Trigonal CdPtF6 from first principles

CdPtF6 was modelled from CoPtF6 (P-31c) by replacing Co by Cd.

Method
We optimised the atoms and lattice with plane-wave r2SCAN in our DFT code, keeping the symmetry. We then ran the hybrid HSE06 (our DFT code) on the result. For comparison we relaxed it with PBEsol (our DFT code).

Computing times, on virtual CPUs of a shared Intel Xeon server
Method | k-points | One run
r2SCAN (our DFT code) | 7×7×4 | 2.5 min on 1 CPU
r2SCAN (GPAW) | 7×7×4 | not given
PBEsol (our DFT code) | 7×7×4 | 72 s on 1 CPU
r2SCAN+rVV10 (our DFT code) | 7×7×4 | 82 s on 1 CPU
HISS (our DFT code) | 4×4×2 | 98 s on 2 CPUs
HSE06 (our DFT code) | 7×7×4 | 2.2 min on 8 CPUs
HSE06 (VASP) | 4×4×2 | not given
One run is the wall time to compute the 16-atom cell from scratch, at fixed geometry with those k-points, plus any analysis of its bands, orbitals and charges, which differs between methods.

Spin-orbit coupling is left out of the properties listed below, though the crystal holds Pt.

Properties
Method | Band gap (eV) | Formation energy (eV/atom) | Volume per atom (Å³) | Bulk modulus (GPa)
r2SCAN | 2.78 | −1.921 | 13.74 | n/a
HSE06 | 4.43 | n/a | n/a | n/a
PBEsol | 2.16 | −1.678 | 13.86 | 31

In r2SCAN the gap is nearly direct; the valence edge is mainly Pt d and F p; the conduction edge is mainly Pt d and F p. The hybrid HISS in our DFT code disagrees on the band gap, giving 5.58 eV.

Experiment
A sample of this composition has been made, with a cell that fits R-3 (Graudejus et al., 1996).

Stability
At 0 K, PBEsol finds no imaginary vibration at the zone centre.

Structure
The crystal is trigonal (P-31c). Its primitive cell in POSCAR format:
CdPtF6
1.0
5.0766 0 0
-2.5383 4.3965 0
0 0 9.8473
F Cd Pt
12 2 2
Direct
0.9877 0.3029 0.1163
0.0123 0.6971 0.8837
0.6971 0.6848 0.1163
0.3029 0.3152 0.8837
0.3152 0.0123 0.1163
0.6848 0.9877 0.8837
0.6971 0.0123 0.3837
0.3029 0.9877 0.6163
0.3152 0.3029 0.3837
0.6848 0.6971 0.6163
0.9877 0.6848 0.3837
0.0123 0.3152 0.6163
0.3333 0.6667 0.25
0.6667 0.3333 0.75
0 0 0
0 0 0.5